Relaxed structures: SiGe

The crystal structure of SiGe was changed from Cm to wurtzite, zinc blende or NiAs type. The composition was held, and the atoms and the lattice relaxed within each structure's symmetry.

SiGe (Cm), relaxed in PBEsol (GPAW):
{"group": "Cm", "cell": {"a": 14.59, "b": 3.914, "c": 6.776, "beta": 117.65}, "sites": [["Ge", "2a", 0.0317, 0, 0.6952], ["Ge", "2a", 0.2173, 0.5, 0.3833], ["Ge", "2a", 0.2219, 0, 0.8892], ["Ge", "2a", 0.4664, 0, 0.8029], ["Si", "2a", 0.0293, 0.5, 0.1992], ["Si", "2a", 0.2802, 0, 0.6128], ["Si", "2a", 0.2847, 0.5, 0.1188], ["Si", "2a", 0.4686, 0.5, 0.2986]]}
